Relaxed structures: Co13Ga3

In Co13Ga3, one Ga atom in 6 (next to 11 Co and 1 Ga) was replaced by Al or Si. All runs used one cell of 32 atoms, in which the atoms and the lattice relaxed.

Co13Ga3 (Amm2), spin-polarized, relaxed in PBEsol:
{"group": "Amm2", "cell": {"a": 7.153, "b": 6.771, "c": 7.179}, "sites": [["Co", "2a", 0, 0, 0.0003], ["Co", "2a", 0, 0, 0.5249], ["Co", "2b", 0.5, 0, 0.0001], ["Co", "4c", 0.2445, 0, 0.7725], ["Co", "4d", 0, 0.2458, 0.7633], ["Co", "4e", 0.5, 0.2422, 0.2677], ["Co", "8f", 0.2457, 0.2476, 0.5112], ["Ga", "2b", 0.5, 0, 0.5342], ["Ga", "4c", 0.243, 0, 0.2542]]}

Al substituting for Ga (next to 11 Co and 1 Ga) in Co13Ga3 (Amm2), 1 in 6, spin-polarized, relaxed in PBEsol:
32
Lattice="0 -6.7702 0 7.1523 0 -0.0015 -0.0015 0 7.1718" pbc="T T T"
Co 0.003 0 0.006
Co 3.573 0 0.004
Co 1.758 -5.061 0.082
Co 5.394 -5.063 0.078
Co 1.758 -1.709 0.082
Co 5.394 -1.708 0.078
Co 0 -3.385 0.177
Ga 3.576 -3.385 0.242
Al 1.74 0 1.824
Ga 5.419 0 1.821
Co 3.579 -5.129 1.918
Co -0.001 -5.047 1.889
Co -0.001 -1.723 1.889
Co 3.579 -1.641 1.918
Co 1.749 -3.385 1.955
Co 5.402 -3.385 1.955
Co -0.001 -3.385 3.59
Co 3.576 -3.385 3.588
Co 1.756 -5.093 3.665
Co 5.395 -5.096 3.665
Co 1.756 -1.677 3.665
Co 5.395 -1.674 3.665
Co 0.003 0 3.761
Ga 3.566 0 3.819
Ga 1.736 -3.385 5.409
Ga 5.412 -3.385 5.407
Co -0.001 -5.107 5.475
Co 3.574 -5.028 5.505
Co -0.001 -1.664 5.475
Co 3.574 -1.743 5.505
Co 1.748 0 5.544
Co 5.399 0 5.536

Si substituting for Ga (next to 11 Co and 1 Ga) in Co13Ga3 (Amm2), 1 in 6, spin-polarized, relaxed in PBEsol:
32
Lattice="0 -6.6585 0 7.1933 0 0.0001 0.0001 0 7.1997" pbc="T T T"
Co 0.005 0 0.005
Co 1.772 -5.003 0.108
Co 5.429 -4.963 0.079
Co 1.772 -1.655 0.108
Co 5.429 -1.695 0.079
Co 0.013 -3.329 0.196
Ga 3.586 -3.329 0.276
Si 1.741 0 1.799
Ga 5.435 0 1.82
Co 3.556 -5.109 1.931
Co 0.025 -5.011 1.9
Co 0.025 -1.647 1.9
Co 3.556 -1.549 1.931
Co 1.761 -3.329 1.975
Co 5.436 -3.329 1.966
Co 1.768 -5.064 3.642
Co 0.007 -3.329 3.586
Co 3.592 -3.329 3.576
Co 1.768 -1.595 3.642
Co 5.427 -5.011 3.675
Co 5.427 -1.647 3.675
Co 7.185 0 3.79
Ga 3.612 0 3.874
Ga 1.754 -3.329 5.407
Ga 5.442 -3.329 5.423
Co 0.004 -5.004 5.502
Co 3.595 -4.918 5.534
Co 0.004 -1.655 5.502
Co 3.595 -1.741 5.534
Co 1.759 0 5.565
Co 5.44 0 5.574
Co 3.595 0 7.185
